Orthorhombic TiTaN from first principles

This crystal was modelled from TiMoN (Cmmm; itself made from Ti2N by substitution) by replacing Mo by Ta.

We optimised the atoms and lattice with plane-wave PBE in VASP, keeping the symmetry. For comparison we relaxed it with the machine-learned potential PET-OMat-S.

Computing times, on virtual CPUs of a shared server
Method | k-points | One run
PBE (VASP) | 7×7×12 | 3.5 min on 1 CPU
r2SCAN (VASP) | 7×7×12 | 2.9 min on 4 CPUs
PET-OMat-S | n/a | under 1 s on 1 CPU
One run is the wall time to compute the 6-atom cell from scratch, at fixed geometry with those k-points, plus any analysis of its bands, orbitals and charges, which differs between methods.

The density of states is a broadened average over interpolated bands, and can be 20% or more from the value at the Fermi level itself.

data_TiTaN
_symmetry_space_group_name_H-M 'Cmmm'
_symmetry_Int_Tables_number 65
_cell_length_a 7.009
_cell_length_b 7.246
_cell_length_c 3.074
_cell_angle_alpha 90
_cell_angle_beta 90
_cell_angle_gamma 90
loop_
_atom_site_label
_atom_site_fract_x
_atom_site_fract_y
_atom_site_fract_z
N1 0 0.5 0.5
N2 0 0 0
Ti1 0.2958 0 0
Ta1 0 0.2113 0.5

Property | PBE | PET-OMat-S
Formation energy (eV/atom) | −1.073 | −1.116
Volume per atom (Å³) | 13.01 | 13.00
Bulk modulus (GPa) | n/a | 238
Density of states at E_F (states/eV per atom) | 0.55 | n/a

It has no band gap in PBE, and the states at the Fermi level are mainly Ti d and Ta d.

At 0 K, PET-OMat-S finds it unstable, with imaginary vibration in a supercell of 48 atoms (down to 81i cm⁻¹).